MgZr4Rh5 (P4/mmm)

The starting structure is a calculated one from the Alexandria database (agm006054357).

Structure relaxed by r2SCAN in our DFT code. Also run on that structure: the hybrid HSE06 (our DFT code). Relaxed separately: PBEsol (our DFT code) and the machine-learned potential SevenNet-0.

Computing times, on virtual CPUs of a shared AMD EPYC server
Method | k-points | One run
r2SCAN (our DFT code) | 11×11×2 | 68 s on 1 CPU
r2SCAN (VASP) | 11×11×2 | not given
PBEsol (our DFT code) | 11×11×2 | 49 s on 1 CPU
r2SCAN+rVV10 (our DFT code) | 11×11×2 | 46 s on 1 CPU
HSE06 (our DFT code) | 10×10×2 | 45 s on 6 CPUs
SevenNet-0 | n/a | under 1 s on 1 CPU
One run is the wall time to compute the 10-atom cell from scratch, at fixed geometry with those k-points, plus any analysis of its bands, orbitals and charges, which differs between methods.

HSE06 tends to make a metal's bands too wide and its moments too large, so a GGA is often nearer to measurement. The density of states is a broadened average over interpolated bands, and can be 20% or more from the value at the Fermi level itself.

The crystal is tetragonal, P4/mmm (No. 123), with a = 3.259 Å, c = 16.185 Å. Its sites are Mg 1a (0, 0, 0); Zr 2g (0, 0, 0.1919), 2g (0, 0, 0.3985); Rh 1d (1/2, 1/2, 1/2), 2h (1/2, 1/2, 0.0989), 2h (1/2, 1/2, 0.2940).

Property | Method and value
Formation energy (eV/atom) | r2SCAN gives −0.806, PBEsol gives −0.745, SevenNet-0 gives −0.754
Volume per atom (Å³) | r2SCAN gives 17.19, PBEsol gives 16.81, SevenNet-0 gives 17.88
Bulk modulus (GPa) | SevenNet-0 gives 133
Density of states at E_F (states/eV per atom) | r2SCAN gives 0.79, HSE06 gives 0.60, PBEsol gives 0.83
Highest phonon at Γ (cm⁻¹) | PBEsol gives 318, SevenNet-0 gives 264

It has no band gap in r2SCAN, and the states at the Fermi level are mainly Rh d and Zr d. It has none in HSE06 either.

At 0 K, SevenNet-0 finds a vibration that is very soft or unstable.